Relaxed structures: BaMgS2O8

In BaMgS2O8, one S atom in 8 was replaced by Se, Nb or Te. All runs used one cell of 48 atoms, in which the atoms and the lattice relaxed.

BaMgS2O8 (R-3), relaxed in HSE06:
{"group": "R-3", "cell": {"a": 4.91, "c": 22.33}, "sites": [["Ba", "3a", 0, 0, 0], ["Mg", "3b", 0, 0, 0.5], ["O", "6c", 0, 0, 0.3087], ["O", "18f", 0.0281, 0.2982, 0.2224], ["S", "6c", 0, 0, 0.2423]]}

Se substituting for S in BaMgS2O8 (R-3), 1 in 8, relaxed in r2SCAN:
{"group": "R3", "cell": {"a": 9.841, "c": 22.056}, "sites": [["Ba", "3a", 0, 0, 0.501], ["Ba", "9b", 0.002, 0.5026, 0.4987], ["Mg", "3a", 0, 0, 0.0005], ["Mg", "9b", 0.1675, 0.8303, 0.3339], ["O", "3a", 0, 0, 0.1821], ["O", "3a", 0, 0, 0.811], ["O", "9b", 0.0068, 0.8434, 0.2774], ["O", "9b", 0.014, 0.3617, 0.2769], ["O", "9b", 0.0206, 0.8247, 0.6115], ["O", "9b", 0.03, 0.6835, 0.0571], ["O", "9b", 0.0313, 0.1853, 0.0559], ["O", "9b", 0.1487, 0.0123, 0.7233], ["O", "9b", 0.1547, 0.4705, 0.0549], ["O", "9b", 0.1655, 0.336, 0.1437], ["O", "9b", 0.1667, 0.8333, 0.5232], ["O", "9b", 0.1821, 0.7004, 0.6115], ["S", "3a", 0, 0, 0.7435], ["S", "9b", 0.0004, 0.4981, 0.2574], ["S", "9b", 0.1669, 0.3346, 0.0763], ["Se", "3a", 0, 0, 0.257]]}

Se substituting for S in BaMgS2O8 (R-3), 1 in 8, relaxed in PBEsol:
{"group": "R3", "cell": {"a": 9.807, "c": 22.014}, "sites": [["Ba", "3a", 0, 0, 0.5011], ["Ba", "9b", 0.002, 0.5027, 0.4987], ["Mg", "3a", 0, 0, 0.0006], ["Mg", "9b", 0.1676, 0.8303, 0.3339], ["O", "3a", 0, 0, 0.181], ["O", "3a", 0, 0, 0.8121], ["O", "9b", 0.0047, 0.8406, 0.2769], ["O", "9b", 0.0124, 0.3595, 0.2764], ["O", "9b", 0.0201, 0.8263, 0.6109], ["O", "9b", 0.0278, 0.6829, 0.0576], ["O", "9b", 0.029, 0.1848, 0.0564], ["O", "9b", 0.1491, 0.0103, 0.7238], ["O", "9b", 0.1564, 0.4727, 0.0554], ["O", "9b", 0.1656, 0.3362, 0.1449], ["O", "9b", 0.1667, 0.8333, 0.5221], ["O", "9b", 0.1804, 0.6982, 0.611], ["S", "3a", 0, 0, 0.7442], ["S", "9b", 0.0004, 0.4981, 0.2567], ["S", "9b", 0.1669, 0.3347, 0.0769], ["Se", "3a", 0, 0, 0.2564]]}

Se substituting for S in BaMgS2O8 (R-3), 1 in 8, relaxed in r2SCAN+D3(BJ):
{"group": "R3", "cell": {"a": 9.8, "c": 21.846}, "sites": [["Ba", "3a", 0, 0, 0.0006], ["Ba", "9b", 0.0021, 0.5026, 0.9989], ["Mg", "3a", 0, 0, 0.5004], ["Mg", "9b", 0.1676, 0.8303, 0.8339], ["O", "3a", 0, 0, 0.3119], ["O", "3a", 0, 0, 0.6813], ["O", "9b", 0.0003, 0.5001, 0.6889], ["O", "9b", 0.0059, 0.8423, 0.7774], ["O", "9b", 0.0129, 0.3606, 0.7767], ["O", "9b", 0.0205, 0.8257, 0.1113], ["O", "9b", 0.0289, 0.6835, 0.5573], ["O", "9b", 0.0301, 0.1853, 0.5559], ["O", "9b", 0.1488, 0.0112, 0.2235], ["O", "9b", 0.1557, 0.4716, 0.5553], ["O", "9b", 0.1654, 0.3355, 0.6447], ["O", "9b", 0.181, 0.6992, 0.1111], ["S", "3a", 0, 0, 0.2439], ["S", "9b", 0.0005, 0.4982, 0.757], ["S", "9b", 0.1668, 0.3344, 0.5767], ["Se", "3a", 0, 0, 0.7567]]}

Se substituting for S in BaMgS2O8 (R-3), 1 in 8, relaxed in HSE06:
{"group": "R3", "cell": {"a": 9.857, "c": 22.44}, "sites": [["Ba", "3a", 0, 0, 0.0026], ["Ba", "9b", 0.0018, 0.5028, 0.998], ["Mg", "3a", 0, 0, 0.501], ["Mg", "9b", 0.167, 0.83, 0.8336], ["O", "3a", 0, 0, 0.3085], ["O", "3a", 0, 0, 0.6842], ["O", "9b", 0.0084, 0.8454, 0.7774], ["O", "9b", 0.0142, 0.3176, 0.1106], ["O", "9b", 0.0212, 0.8233, 0.1118], ["O", "9b", 0.0319, 0.6836, 0.5569], ["O", "9b", 0.0333, 0.1856, 0.5561], ["O", "9b", 0.1486, 0.014, 0.2226], ["O", "9b", 0.1532, 0.4687, 0.554], ["O", "9b", 0.166, 0.3381, 0.6416], ["O", "9b", 0.1673, 0.8323, 0.0256], ["O", "9b", 0.1841, 0.7027, 0.1126], ["S", "3a", 0, 0, 0.2424], ["S", "9b", 0.1644, 0.3335, 0.0918], ["S", "9b", 0.1671, 0.3354, 0.5755], ["Se", "3a", 0, 0, 0.7575]]}

Nb substituting for S in BaMgS2O8 (R-3), 1 in 8, spin-polarized, relaxed in r2SCAN:
{"group": "R3", "cell": {"a": 9.894, "c": 22.096}, "sites": [["Ba", "3a", 0, 0, 0.502], ["Ba", "9b", 0.1608, 0.8259, 0.8321], ["Mg", "3a", 0, 0, 0.001], ["Mg", "9b", 0.1655, 0.8198, 0.3342], ["Nb", "3a", 0, 0, 0.261], ["O", "3a", 0, 0, 0.1793], ["O", "3a", 0, 0, 0.8127], ["O", "9b", 0.0014, 0.5001, 0.1903], ["O", "9b", 0.0057, 0.3165, 0.6084], ["O", "9b", 0.0059, 0.8191, 0.2773], ["O", "9b", 0.0293, 0.6829, 0.0595], ["O", "9b", 0.0301, 0.8374, 0.613], ["O", "9b", 0.0335, 0.1883, 0.0543], ["O", "9b", 0.1488, 0.0144, 0.7251], ["O", "9b", 0.1592, 0.4724, 0.0508], ["O", "9b", 0.1599, 0.3411, 0.1423], ["O", "9b", 0.1883, 0.1438, 0.9463], ["S", "3a", 0, 0, 0.7456], ["S", "9b", 0.0023, 0.4927, 0.2575], ["S", "9b", 0.167, 0.3368, 0.0751]]}

Nb substituting for S in BaMgS2O8 (R-3), 1 in 8, spin-polarized, relaxed in PBEsol:
{"group": "R3", "cell": {"a": 9.867, "c": 21.975}, "sites": [["Ba", "3a", 0, 0, 0.5021], ["Ba", "9b", 0.1602, 0.8239, 0.8334], ["Mg", "3a", 0, 0, 0.0007], ["Mg", "9b", 0.1649, 0.8196, 0.3338], ["Nb", "3a", 0, 0, 0.262], ["O", "3a", 0, 0, 0.1792], ["O", "3a", 0, 0, 0.8142], ["O", "9b", 0.0022, 0.5004, 0.1887], ["O", "9b", 0.004, 0.8176, 0.2766], ["O", "9b", 0.0054, 0.3181, 0.6079], ["O", "9b", 0.0275, 0.6829, 0.06], ["O", "9b", 0.0297, 0.8391, 0.6123], ["O", "9b", 0.031, 0.1876, 0.0543], ["O", "9b", 0.1496, 0.0134, 0.7255], ["O", "9b", 0.1586, 0.3399, 0.1435], ["O", "9b", 0.1604, 0.4744, 0.0514], ["O", "9b", 0.1877, 0.1454, 0.9453], ["S", "3a", 0, 0, 0.7464], ["S", "9b", 0.0024, 0.4926, 0.2566], ["S", "9b", 0.1662, 0.3362, 0.0756]]}

Nb substituting for S in BaMgS2O8 (R-3), 1 in 8, spin-polarized, relaxed in r2SCAN+D3(BJ):
{"group": "R3", "cell": {"a": 9.857, "c": 21.836}, "sites": [["Ba", "3a", 0, 0, 0.5011], ["Ba", "9b", 0.161, 0.826, 0.8328], ["Mg", "3a", 0, 0, 0.0006], ["Mg", "9b", 0.1661, 0.8198, 0.3341], ["Nb", "3a", 0, 0, 0.2622], ["O", "3a", 0, 0, 0.1794], ["O", "3a", 0, 0, 0.8142], ["O", "9b", 0.0021, 0.5002, 0.189], ["O", "9b", 0.0051, 0.8177, 0.2772], ["O", "9b", 0.0058, 0.3175, 0.6083], ["O", "9b", 0.0281, 0.6829, 0.0595], ["O", "9b", 0.0301, 0.8385, 0.6127], ["O", "9b", 0.0324, 0.1883, 0.054], ["O", "9b", 0.1488, 0.0132, 0.7256], ["O", "9b", 0.1596, 0.34, 0.1433], ["O", "9b", 0.1603, 0.4736, 0.0511], ["O", "9b", 0.1882, 0.145, 0.9456], ["S", "3a", 0, 0, 0.7464], ["S", "9b", 0.0026, 0.4928, 0.2569], ["S", "9b", 0.1669, 0.3363, 0.0754]]}

Nb substituting for S in BaMgS2O8 (R-3), 1 in 8, spin-polarized, relaxed in HSE06:
{"group": "R3", "cell": {"a": 9.897, "c": 22.653}, "sites": [["Ba", "3a", 0, 0, 0.5087], ["Ba", "9b", 0.1616, 0.8262, 0.8292], ["Mg", "3a", 0, 0, 0.0029], ["Mg", "9b", 0.1652, 0.8196, 0.3338], ["Nb", "3a", 0, 0, 0.2592], ["O", "3a", 0, 0, 0.18], ["O", "3a", 0, 0, 0.8089], ["O", "9b", 0.0049, 0.3149, 0.6084], ["O", "9b", 0.0084, 0.8222, 0.2766], ["O", "9b", 0.0312, 0.8363, 0.6136], ["O", "9b", 0.032, 0.6828, 0.059], ["O", "9b", 0.0354, 0.1883, 0.0562], ["O", "9b", 0.1486, 0.0154, 0.7238], ["O", "9b", 0.1565, 0.47, 0.0484], ["O", "9b", 0.1626, 0.3489, 0.1394], ["O", "9b", 0.1672, 0.8296, 0.5275], ["O", "9b", 0.1884, 0.1415, 0.9495], ["S", "3a", 0, 0, 0.7436], ["S", "9b", 0.0002, 0.4914, 0.2595], ["S", "9b", 0.1676, 0.3397, 0.0741]]}

Te substituting for S in BaMgS2O8 (R-3), 1 in 8, relaxed in r2SCAN:
{"group": "R3", "cell": {"a": 9.883, "c": 22.171}, "sites": [["Ba", "3a", 0, 0, 0.0027], ["Ba", "9b", 0.0019, 0.5051, 0.9972], ["Mg", "3a", 0, 0, 0.5009], ["Mg", "9b", 0.1679, 0.824, 0.8341], ["O", "3a", 0, 0, 0.3115], ["O", "3a", 0, 0, 0.678], ["O", "9b", 0.006, 0.8243, 0.7778], ["O", "9b", 0.0093, 0.3175, 0.1092], ["O", "9b", 0.0266, 0.832, 0.1126], ["O", "9b", 0.03, 0.6828, 0.5586], ["O", "9b", 0.0332, 0.1873, 0.5552], ["O", "9b", 0.1482, 0.0125, 0.2242], ["O", "9b", 0.1564, 0.4713, 0.5524], ["O", "9b", 0.1627, 0.34, 0.6426], ["O", "9b", 0.1667, 0.8333, 0.024], ["O", "9b", 0.1865, 0.7065, 0.1127], ["S", "3a", 0, 0, 0.2445], ["S", "9b", 0.001, 0.4947, 0.7578], ["S", "9b", 0.1671, 0.3365, 0.5756], ["Te", "3a", 0, 0, 0.7602]]}

Te substituting for S in BaMgS2O8 (R-3), 1 in 8, relaxed in PBEsol:
{"group": "R3", "cell": {"a": 9.849, "c": 22.124}, "sites": [["Ba", "3a", 0, 0, 0.5035], ["Ba", "9b", 0.0012, 0.5048, 0.4971], ["Mg", "3a", 0, 0, 0.0011], ["Mg", "9b", 0.1683, 0.8241, 0.3341], ["O", "3a", 0, 0, 0.1771], ["O", "3a", 0, 0, 0.8127], ["O", "9b", 0.0043, 0.8216, 0.2773], ["O", "9b", 0.0087, 0.3191, 0.6086], ["O", "9b", 0.0261, 0.8336, 0.6119], ["O", "9b", 0.0279, 0.6822, 0.0591], ["O", "9b", 0.0309, 0.1868, 0.0558], ["O", "9b", 0.1485, 0.0102, 0.7248], ["O", "9b", 0.158, 0.4735, 0.0525], ["O", "9b", 0.163, 0.3409, 0.1437], ["O", "9b", 0.1668, 0.8328, 0.5228], ["O", "9b", 0.185, 0.7044, 0.6124], ["S", "3a", 0, 0, 0.7453], ["S", "9b", 0.0007, 0.4945, 0.2571], ["S", "9b", 0.1673, 0.3369, 0.0761], ["Te", "3a", 0, 0, 0.2599]]}

Te substituting for S in BaMgS2O8 (R-3), 1 in 8, relaxed in r2SCAN+D3(BJ):
{"group": "R3", "cell": {"a": 9.841, "c": 21.944}, "sites": [["Ba", "3a", 0, 0, 0.5018], ["Ba", "9b", 0.0021, 0.5051, 0.4976], ["Mg", "3a", 0, 0, 0.0007], ["Mg", "9b", 0.1682, 0.8241, 0.3342], ["O", "3a", 0, 0, 0.1772], ["O", "3a", 0, 0, 0.8126], ["O", "9b", 0.0006, 0.5001, 0.1895], ["O", "9b", 0.0051, 0.8232, 0.2778], ["O", "9b", 0.0093, 0.3186, 0.609], ["O", "9b", 0.0264, 0.833, 0.6124], ["O", "9b", 0.0289, 0.6828, 0.0587], ["O", "9b", 0.0319, 0.1873, 0.0551], ["O", "9b", 0.1482, 0.0113, 0.7246], ["O", "9b", 0.1574, 0.4725, 0.0529], ["O", "9b", 0.1626, 0.339, 0.1436], ["O", "9b", 0.1854, 0.7053, 0.6121], ["S", "3a", 0, 0, 0.7451], ["S", "9b", 0.0013, 0.4948, 0.2573], ["S", "9b", 0.167, 0.3362, 0.0759], ["Te", "3a", 0, 0, 0.2601]]}

Te substituting for S in BaMgS2O8 (R-3), 1 in 8, relaxed in HSE06:
{"group": "R3", "cell": {"a": 9.898, "c": 22.619}, "sites": [["Ba", "3a", 0, 0, 0.0076], ["Ba", "9b", 0.0009, 0.5046, 0.9954], ["Mg", "3a", 0, 0, 0.5024], ["Mg", "9b", 0.1667, 0.8236, 0.8335], ["O", "3a", 0, 0, 0.3082], ["O", "3a", 0, 0, 0.6798], ["O", "9b", 0.0073, 0.8266, 0.7776], ["O", "9b", 0.0087, 0.3155, 0.1093], ["O", "9b", 0.0275, 0.8307, 0.1128], ["O", "9b", 0.0324, 0.6828, 0.5585], ["O", "9b", 0.0353, 0.1875, 0.5564], ["O", "9b", 0.1481, 0.0144, 0.223], ["O", "9b", 0.1546, 0.4692, 0.5504], ["O", "9b", 0.1641, 0.346, 0.6402], ["O", "9b", 0.1677, 0.8297, 0.027], ["O", "9b", 0.187, 0.1442, 0.4485], ["S", "3a", 0, 0, 0.2428], ["S", "9b", 0.1608, 0.334, 0.0926], ["S", "9b", 0.1677, 0.3386, 0.5747], ["Te", "3a", 0, 0, 0.7601]]}
